Hexagonal Sc3Co2Al4 from first principles

The starting structure is a calculated one, made by putting other elements into a structure from the Materials Project or the Crystallography Open Database and relaxing it with the learned potential PET-OMat.

How was it computed?
We optimised the atoms and lattice with plane-wave r2SCAN in VASP, keeping the symmetry. We then ran PBEsol+SOC (VASP) on the result. For comparison we relaxed it with PBEsol (GPAW).

Computing times, on virtual CPUs of a shared Intel Xeon server
Method | k-points | One run
r2SCAN (VASP) | 5×5×10 | not given
r2SCAN (GPAW) | 5×5×10 | 6.1 min on 8 CPUs
PBEsol (GPAW) | 5×5×10 | 2.5 min on 8 CPUs
PBEsol+SOC (VASP) | 5×5×10 | not given
TPSS (VASP) | 5×5×10 | not given
MS0 (VASP) | 5×5×10 | not given
One run is the wall time to compute the 9-atom cell from scratch, at fixed geometry with those k-points, plus any analysis of its bands, orbitals and charges, which differs between methods.

r2SCAN tends to overstate a metal's moments. The density of states is a broadened average over interpolated bands, and can be 20% or more from the value at the Fermi level itself. The spins were started parallel.

Where are the atoms?
The crystal is hexagonal (P-6). Its primitive cell in JSON:
{"lattice_angstrom": [[7.265, 0.0, 0.0], [-3.6325, 6.2916, 0.0], [0.0, 0.0, 3.2395]], "species": ["Al", "Al", "Al", "Al", "Sc", "Sc", "Sc", "Co", "Co"], "fractional": [[0.6667, 0.3333, 0.5], [0.7486, 0.7437, 0.5], [0.2563, 0.0049, 0.5], [0.9951, 0.2514, 0.5], [0.586, 0.9668, 0.0], [0.0332, 0.6192, 0.0], [0.3808, 0.414, 0.0], [0.0, 0.0, 0.0], [0.3333, 0.6667, 0.5]]}

What does the calculation predict?
Property | r2SCAN | PBEsol | PBEsol+SOC
Formation energy (eV/atom) | −0.508 | −0.532 | n/a
Spin moment per atom (μB) | 0.06 | 0.06 | 0.06
Volume per atom (Å³) | 16.45 | 16.13 | n/a
Density of states at E_F (states/eV per atom) | 0.46 | 0.63 | 0.68

It has no band gap in r2SCAN, and the states at the Fermi level are mainly Sc d and Co d.

What is known of its stability?
In r2SCAN an antiparallel order lies 15 meV per Co atom lower.